Relaxed structures: IrRh2

The amount of Ag in strained IrRh2 was varied, by putting it in place of one Ir atom in cells of 27 and 12 atoms. In each cell the atoms and the lattice normal to the strained plane relaxed.

IrRh2 (P-3m1), under -1.6% of biaxial strain in the (0001) plane ({111} on the underlying cubic axes), relaxed in PBE (VASP):
{"group": "P-3m1", "cell": {"a": 2.675, "c": 6.717}, "sites": [["Ir", "1a", 0, 0, 0], ["Rh", "2d", "1/3", "2/3", 0.3327]]}

Ag substituting for Ir in IrRh2 (P-3m1), under -1.6% of biaxial strain in the (0001) plane ({111} on the underlying cubic axes), 11.1% Ag, relaxed in PBE (VASP):
{"group": "R-3m", "cell": {"a": 8.026, "c": 20.221}, "sites": [["Ag", "3a", 0, 0, 0], ["Ir", "6c", 0, 0, 0.3329], ["Ir", "18f", 0, 0.3373, 0], ["Rh", "18h", 0.1088, 0.5544, 0.5543], ["Rh", "18h", 0.1101, 0.5551, 0.2228], ["Rh", "18h", 0.1111, 0.2221, 0.2223]]}

Ag substituting for Ir in IrRh2 (P-3m1), under -1.6% of biaxial strain in the (0001) plane ({111} on the underlying cubic axes), 25% Ag, relaxed in PBE (VASP):
{"group": "P-3m1", "cell": {"a": 5.351, "c": 6.77}, "sites": [["Ag", "1a", 0, 0, 0], ["Ir", "3e", 0, 0.5, 0], ["Rh", "2d", "1/3", "2/3", 0.674], ["Rh", "6i", 0.1686, 0.3373, 0.3387]]}
